Relaxed structures: Co4Pd3

Films of Co4Pd3 with (100) faces were cut to different thicknesses. Each has the bulk's composition, and bare surfaces. The in-plane lattice was held at the bulk's, and all atoms relaxed.

The (100) surface of Co4Pd3 (Immm), 3.9 Å film, spin-polarized, relaxed in PBEsol:
21
Lattice="18.8025 0 0 0 3.5176 0 0 0 15.6185" pbc="T T F"
Pd 1.559 1.759 6.478
Pd 9.401 1.759 6.455
Pd 17.243 1.759 6.478
Co 4.08 1.759 6.688
Co 6.467 1.759 6.669
Co 12.335 1.759 6.669
Co 14.723 1.759 6.688
Pd 0 0 7.809
Co 2.887 0 7.809
Co 5.338 0 7.809
Pd 7.903 0 7.809
Pd 10.899 0 7.809
Co 13.465 0 7.809
Co 15.916 0 7.809
Co 4.08 1.759 8.931
Co 6.467 1.759 8.95
Co 12.335 1.759 8.95
Co 14.723 1.759 8.931
Pd 1.559 1.759 9.141
Pd 17.243 1.759 9.141
Pd 9.401 1.759 9.164

The (100) surface of Co4Pd3 (Immm), 5.2 Å film, spin-polarized, relaxed in PBEsol:
28
Lattice="18.8025 0 0 0 3.5176 0 0 0 16.9278" pbc="T T F"
Pd 1.677 1.759 6.354
Pd 17.126 1.759 6.354
Pd 9.401 1.759 6.502
Co 4.144 1.759 6.749
Co 14.659 1.759 6.749
Co 6.543 1.759 6.804
Co 12.259 1.759 6.804
Pd 0 0 7.554
Co 2.892 0 7.744
Co 15.911 0 7.744
Co 5.342 0 7.819
Co 13.46 0 7.819
Pd 7.955 0 7.851
Pd 10.848 0 7.851
Pd 1.447 1.759 9.077
Co 4.059 1.759 9.108
Co 14.743 1.759 9.108
Pd 17.356 1.759 9.077
Co 6.509 1.759 9.184
Co 12.293 1.759 9.184
Pd 9.401 1.759 9.374
Co 2.858 0 10.124
Co 15.944 0 10.124
Co 5.258 0 10.179
Co 13.545 0 10.179
Pd 0 0 10.426
Pd 7.724 0 10.574
Pd 11.078 0 10.574

The (100) surface of Co4Pd3 (Immm), 6.5 Å film, spin-polarized, relaxed in PBEsol:
35
Lattice="18.8025 0 0 0 3.5176 0 0 0 18.2371" pbc="T T F"
Pd 9.401 1.759 6.4
Pd 1.629 1.759 6.454
Pd 17.174 1.759 6.454
Co 6.435 1.759 6.732
Co 12.368 1.759 6.732
Co 4.089 1.759 6.786
Co 14.714 1.759 6.786
Pd 0 0 7.655
Pd 7.897 0 7.708
Pd 10.905 0 7.708
Co 5.323 0 7.846
Co 13.479 0 7.846
Co 2.901 0 7.856
Co 15.901 0 7.856
Pd 1.467 1.759 9.119
Co 4.084 1.759 9.119
Co 6.542 1.759 9.119
Pd 9.401 1.759 9.119
Co 12.261 1.759 9.119
Co 14.719 1.759 9.119
Pd 17.336 1.759 9.119
Co 2.901 0 10.381
Co 5.323 0 10.391
Co 13.479 0 10.391
Co 15.901 0 10.381
Pd 7.897 0 10.529
Pd 10.905 0 10.529
Pd 0 0 10.582
Co 4.089 1.759 11.451
Co 6.435 1.759 11.505
Co 12.368 1.759 11.505
Co 14.714 1.759 11.451
Pd 1.629 1.759 11.783
Pd 9.401 1.759 11.838
Pd 17.174 1.759 11.783
